CoBi2O6 (P1)

The starting structure is Materials Project mp-765403.

Method
VASP relaxed the atoms and the lattice in PBE+U, with PBE PAW potentials (O, Co, Bi), a 520 eV cutoff, Gaussian smearing of 0.05 eV, U = 3.32 eV on Co d and 3×3×5 k-points along the computed cell's own vectors. r2SCAN was run once at that geometry, with no U, from the same starting spins. The spins are collinear and spin–orbit coupling is left out, so no moment has an orbital part. An atom's moment is the part within a sphere round it, so the atoms' moments needn't add up to the cell's. In a test, such moments on V to Ni lay typically 0.2 to 0.4 μB from measured ordered moments. In a test, a search of spin orders like the one below ended with antiparallel spins for three in four known antiferromagnets, and with parallel ones for seven in eight ferromagnets.

Computing times, on virtual CPUs of a shared Intel Xeon server
Method | k-points | Work | Runs | Total CPU time
PBE+U (VASP) | 3×3×5 | 1 cell of 27 atoms, relaxed | 26 | 26 h
r2SCAN (VASP) | 3×3×5 | 1 cell of 27 atoms, fixed geometry | 1 | 1.9 h
A total includes any relaxation, mostly from another method's geometry, and further runs for band edges, spin states, other properties or references, whose cells and meshes can differ.

In a metal, r2SCAN tends to overstate moments. The PBE+U formation energy is against the pure elements, each relaxed by the same method but with no U on Co. It includes the fitted corrections of Wang et al. (2021) that the Materials Project uses: −0.687 eV for each O and −1.638 eV for each Co. In a test on known compounds, such values lay typically 0.05 eV per atom from measured enthalpies, and over 0.18 in one case of ten. It doesn't show whether the crystal is stable against other compounds.

Structure
The crystal is triclinic (P1). Its 27-atom cell in extended XYZ format, in Å:
27
Lattice="8.9491 0.0445 0.0267 -4.436 7.7567 -0.0378 0.0148 -0.0157 5.061" pbc="T T T"
O -0.204 1.522 3.652
O 0.004 3.509 1.167
O -1.533 4.607 3.798
O 1.218 4.099 4.014
O -1.362 5.986 0.974
O -3.001 7.165 3.631
O 1.42 6.074 1.096
O 1.411 0.641 1.455
O 0.433 6.731 3.846
O 3.345 6.842 3.676
O 3.146 1.792 3.966
O 4.759 1.092 1.021
O 3.059 3.084 1.085
O 5.883 1.862 3.943
O 7.675 0.925 1.48
O 4.451 4.138 4.02
O 5.689 3.628 1.13
O 4.39 6.228 1.466
Co -4.42 7.746 2.518
Co 0.08 5.214 5.004
Co 4.449 2.647 0.012
Bi 7.285 2.921 2.511
Bi 1.292 2.2 0.003
Bi 5.785 5.534 5.027
Bi 2.78 4.897 2.508
Bi -1.043 7.761 2.472
Bi 6.389 0.043 5.041

Spin moments in μB, in the same order of atoms:
PBE+U: 0.02 0.05 0.05 0.16 0.13 0.00 0.10 0.00 0.10 0.00 −0.02 0.00 0.06 0.00 0.02 0.06 0.00 0.01 0.01 2.95 0.94 0.03 0.01 0.01 0.02 0.01 0.00
r2SCAN: 0.02 0.05 0.05 0.20 0.15 0.02 0.13 0.01 0.14 0.00 0.00 0.03 0.10 0.01 0.01 0.09 0.02 0.01 0.01 2.82 0.61 0.02 0.00 0.00 0.02 0.02 0.00

Results
Net spin moment of the 27-atom cell: PBE+U gives 4.89 μB, r2SCAN gives 4.68 μB
Formation energy: PBE+U gives −1.342 eV/atom
Volume: PBE+U gives 13.05 Å³ per atom

In PBE+U the state given has parallel spins, and no gap or one of under 0.1 eV. Its spins started with sizes of 4 μB on Co. The crystal was first relaxed from a start with parallel spins, and two other patterns of signs were then tried at that geometry. The lower lay 119 meV per atom of Co below the first state, so it was relaxed in its turn and was taken further. The first had parallel spins, with a net moment of 10.80 μB for this cell. An order that wasn't tried may lie lower. While the symmetry was kept, the lowest of these states had partly filled d levels and no gap. So it was relaxed again with no symmetry, which lets the d orbitals fill otherwise. That lowered it by 49 meV per atom, and gave the structure and values here. The orders weren't compared again. Any distortions of under 0.02 Å were then averaged out. The crystal started in the space group P321 and ended in P1. That change may belong to this one state at 0 K, and need not be seen in a sample.